Relaxed structures: Mg6CrNiO8

One point defect at a time was put into Mg6CrNiO8: O vacancy (next to 4 Mg and 2 Ni); Mg vacancy (site 1 of 3); Ni-on-Mg antisite (site 2 of 3). The perfect cell has 32 atoms. Its lattice was held, and the atoms relaxed.

Mg6CrNiO8 (P4/mmm), spin-polarized, relaxed in r2SCAN:
{"group": "P4/mmm", "cell": {"a": 4.236, "c": 8.368}, "sites": [["Cr", "1d", 0.5, 0.5, 0.5], ["Mg", "1a", 0, 0, 0], ["Mg", "1b", 0, 0, 0.5], ["Mg", "4i", 0, 0.5, 0.2453], ["Ni", "1c", 0.5, 0.5, 0], ["O", "2e", 0, 0.5, 0.5], ["O", "2f", 0, 0.5, 0], ["O", "2g", 0, 0, 0.2507], ["O", "2h", 0.5, 0.5, 0.2572]]}

Mg6CrNiO8 (P4/mmm), spin-polarized, relaxed in PBEsol:
{"group": "P4/mmm", "cell": {"a": 4.198, "c": 8.469}, "sites": [["Cr", "1d", 0.5, 0.5, 0.5], ["Mg", "1a", 0, 0, 0], ["Mg", "1b", 0, 0, 0.5], ["Mg", "4i", 0, 0.5, 0.2441], ["Ni", "1c", 0.5, 0.5, 0], ["O", "2e", 0, 0.5, 0.5], ["O", "2f", 0, 0.5, 0], ["O", "2g", 0, 0, 0.2507], ["O", "2h", 0.5, 0.5, 0.264]]}

A neutral O vacancy (next to 4 Mg and 2 Ni) in Mg6CrNiO8 (P4/mmm), 32-atom cell, spin-polarized, relaxed in r2SCAN:
{"group": "Fmmm", "cell": {"a": 8.471, "b": 8.471, "c": 16.736}, "sites": [["Cr", "8c", 0, 0.25, 0.25], ["Mg", "8d", 0.25, 0, 0.25], ["Mg", "8g", 0.2406, 0, 0.5], ["Mg", "8i", 0, 0, 0.1222], ["Mg", "8i", 0, 0, 0.379], ["Mg", "16j", 0.25, 0.25, 0.1221], ["Ni", "8h", 0, 0.2249, 0], ["O", "4b", 0, 0, 0.5], ["O", "8e", 0.25, 0.25, 0], ["O", "8f", 0.25, 0.25, 0.25], ["O", "8i", 0, 0, 0.2501], ["O", "16m", 0, 0.249, 0.1294], ["O", "16n", 0.2493, 0, 0.3744]]}

A neutral O vacancy (next to 4 Mg and 2 Ni) in Mg6CrNiO8 (P4/mmm), 32-atom cell, spin-polarized, relaxed in PBEsol:
{"group": "Fmmm", "cell": {"a": 8.397, "b": 8.397, "c": 16.938}, "sites": [["Cr", "8c", 0, 0.25, 0.25], ["Mg", "8d", 0.25, 0, 0.25], ["Mg", "8g", 0.2416, 0, 0.5], ["Mg", "8i", 0, 0, 0.1226], ["Mg", "8i", 0, 0, 0.3794], ["Mg", "16j", 0.25, 0.25, 0.1217], ["Ni", "8h", 0, 0.2262, 0], ["O", "4b", 0, 0, 0.5], ["O", "8e", 0.25, 0.25, 0], ["O", "8f", 0.25, 0.25, 0.25], ["O", "8i", 0, 0, 0.2502], ["O", "16m", 0, 0.2492, 0.1311], ["O", "16n", 0.2498, 0, 0.3746]]}

A neutral Mg vacancy (site 1 of 3) in Mg6CrNiO8 (P4/mmm), 32-atom cell, spin-polarized, relaxed in r2SCAN:
{"group": "I4/mmm", "cell": {"a": 5.99, "c": 16.736}, "sites": [["Cr", "4d", 0, 0.5, 0.25], ["Mg", "2b", 0, 0, 0.5], ["Mg", "4e", 0, 0, 0.253], ["Mg", "16m", 0.2423, 0.2423, 0.1184], ["Ni", "4c", 0, 0.5, 0], ["O", "4e", 0, 0, 0.1343], ["O", "4e", 0, 0, 0.3727], ["O", "8f", 0.25, 0.25, 0.25], ["O", "8g", 0, 0.5, 0.1308], ["O", "8h", 0.2373, 0.2373, 0.5]]}

A neutral Mg vacancy (site 1 of 3) in Mg6CrNiO8 (P4/mmm), 32-atom cell, spin-polarized, relaxed in PBEsol:
{"group": "I4/mmm", "cell": {"a": 5.937, "c": 16.938}, "sites": [["Cr", "4d", 0, 0.5, 0.25], ["Mg", "2b", 0, 0, 0.5], ["Mg", "4e", 0, 0, 0.2529], ["Mg", "16m", 0.2428, 0.2428, 0.1187], ["Ni", "4c", 0, 0.5, 0], ["O", "4e", 0, 0, 0.1345], ["O", "4e", 0, 0, 0.3731], ["O", "8f", 0.25, 0.25, 0.25], ["O", "8g", 0, 0.5, 0.1313], ["O", "8h", 0.2389, 0.2389, 0.5]]}

A neutral Ni-on-Mg antisite (site 2 of 3) in Mg6CrNiO8 (P4/mmm), 32-atom cell, spin-polarized, relaxed in r2SCAN:
{"group": "I4/mmm", "cell": {"a": 5.99, "c": 16.736}, "sites": [["Cr", "4c", 0, 0.5, 0], ["Mg", "2b", 0, 0, 0.5], ["Mg", "4e", 0, 0, 0.2507], ["Mg", "16m", 0.2493, 0.2493, 0.1266], ["Ni", "2a", 0, 0, 0], ["Ni", "4d", 0, 0.5, 0.25], ["O", "4e", 0, 0, 0.1257], ["O", "4e", 0, 0, 0.3748], ["O", "8f", 0.25, 0.25, 0.25], ["O", "8g", 0, 0.5, 0.1211], ["O", "8h", 0.2453, 0.2453, 0.5]]}

A neutral Ni-on-Mg antisite (site 2 of 3) in Mg6CrNiO8 (P4/mmm), 32-atom cell, spin-polarized, relaxed in PBEsol:
{"group": "I4/mmm", "cell": {"a": 5.937, "c": 16.938}, "sites": [["Cr", "4c", 0, 0.5, 0], ["Mg", "2b", 0, 0, 0.5], ["Mg", "4e", 0, 0, 0.2509], ["Mg", "16m", 0.249, 0.249, 0.1269], ["Ni", "2a", 0, 0, 0], ["Ni", "4d", 0, 0.5, 0.25], ["O", "4e", 0, 0, 0.1258], ["O", "4e", 0, 0, 0.375], ["O", "8f", 0.25, 0.25, 0.25], ["O", "8g", 0, 0.5, 0.1181], ["O", "8h", 0.2456, 0.2456, 0.5]]}
